Relaxed structures: BiFeO3

Biaxial strain was applied to BiFeO3 in the (0001) plane. Positive strain is tensile. The atoms and the rest of the lattice relaxed, so that the only stress is the imposed one.

BiFeO3 (R3c), -0.5% biaxial strain in the (0001) plane, spin-polarized, relaxed in PBE (VASP):
{"group": "R3c", "cell": {"a": 5.591, "c": 14.065}, "sites": [["Bi", "6a", 0, 0, 0.0008], ["Fe", "6a", 0, 0, 0.2777], ["O", "18b", 0.0159, 0.4344, 0.0482]]}

BiFeO3 (R3c), +1% biaxial strain in the (0001) plane, other dimensions held, spin-polarized, relaxed in PBE (VASP):
{"group": "R3c", "cell": {"a": 5.675, "c": 14.015}, "sites": [["Bi", "6a", 0, 0, 0.4993], ["Fe", "6a", 0, 0, 0.2766], ["O", "18b", 0.0159, 0.4353, 0.0491]]}
